Relaxed structures: W2Cr2CN3

One point defect at a time was put into W2Cr2CN3: C vacancy; C interstitial. The perfect cell has 32 atoms. Its lattice was held, and the atoms relaxed.

A neutral C vacancy in W2Cr2CN3 (P-6m2), 32-atom cell, relaxed in r2SCAN:
{"group": "P-6m2", "cell": {"a": 5.584, "c": 10.917}, "sites": [["C", "3j", 0.0011, 0.5006, 0], ["Cr", "2i", "2/3", "1/3", 0.1164], ["Cr", "6n", 0.1724, 0.3448, 0.1167], ["N", "1b", 0, 0, 0.5], ["N", "2g", 0, 0, 0.2247], ["N", "3k", 0.0021, 0.501, 0.5], ["N", "6n", 0.0008, 0.5004, 0.2406], ["W", "2i", "2/3", "1/3", 0.3681], ["W", "6n", 0.1642, 0.3285, 0.365]]}

A neutral C vacancy in W2Cr2CN3 (P-6m2), 32-atom cell, relaxed in PBEsol:
{"group": "P-6m2", "cell": {"a": 5.555, "c": 10.863}, "sites": [["C", "3j", 0.0015, 0.5007, 0], ["Cr", "2i", "2/3", "1/3", 0.117], ["Cr", "6n", 0.1717, 0.3434, 0.1177], ["N", "1b", 0, 0, 0.5], ["N", "2g", 0, 0, 0.2248], ["N", "3k", 0.0021, 0.5011, 0.5], ["N", "6n", 0.0011, 0.5006, 0.2388], ["W", "2i", "2/3", "1/3", 0.3678], ["W", "6n", 0.1648, 0.3296, 0.3652]]}

A neutral C interstitial in W2Cr2CN3 (P-6m2), 32-atom cell, relaxed in r2SCAN (doubtful: the result may have an error that comes from the set-up or the analysis):
{"group": "P-6m2", "cell": {"a": 5.584, "c": 10.917}, "sites": [["C", "1a", 0, 0, 0], ["C", "1e", "2/3", "1/3", 0], ["C", "3j", 0.1657, 0.3315, 0], ["Cr", "2h", "1/3", "2/3", 0.1177], ["Cr", "6n", 0.3526, 0.1763, 0.1178], ["N", "1f", "2/3", "1/3", 0.5], ["N", "2i", "2/3", "1/3", 0.2437], ["N", "3k", 0.1666, 0.3332, 0.5], ["N", "6n", 0.1672, 0.3345, 0.2437], ["W", "2h", "1/3", "2/3", 0.3677], ["W", "6n", 0.3329, 0.1665, 0.368]]}

A neutral C interstitial in W2Cr2CN3 (P-6m2), 32-atom cell, relaxed in PBEsol (doubtful: the result may have an error that comes from the set-up or the analysis):
{"group": "P-6m2", "cell": {"a": 5.555, "c": 10.863}, "sites": [["C", "1a", 0, 0, 0], ["C", "1e", "2/3", "1/3", 0], ["C", "3j", 0.1668, 0.3335, 0], ["Cr", "2h", "1/3", "2/3", 0.118], ["Cr", "6n", 0.3509, 0.1754, 0.1182], ["N", "1f", "2/3", "1/3", 0.5], ["N", "2i", "2/3", "1/3", 0.2426], ["N", "3k", 0.1666, 0.3331, 0.5], ["N", "6n", 0.1673, 0.3345, 0.2421], ["W", "2h", "1/3", "2/3", 0.3675], ["W", "6n", 0.333, 0.1665, 0.3678]]}
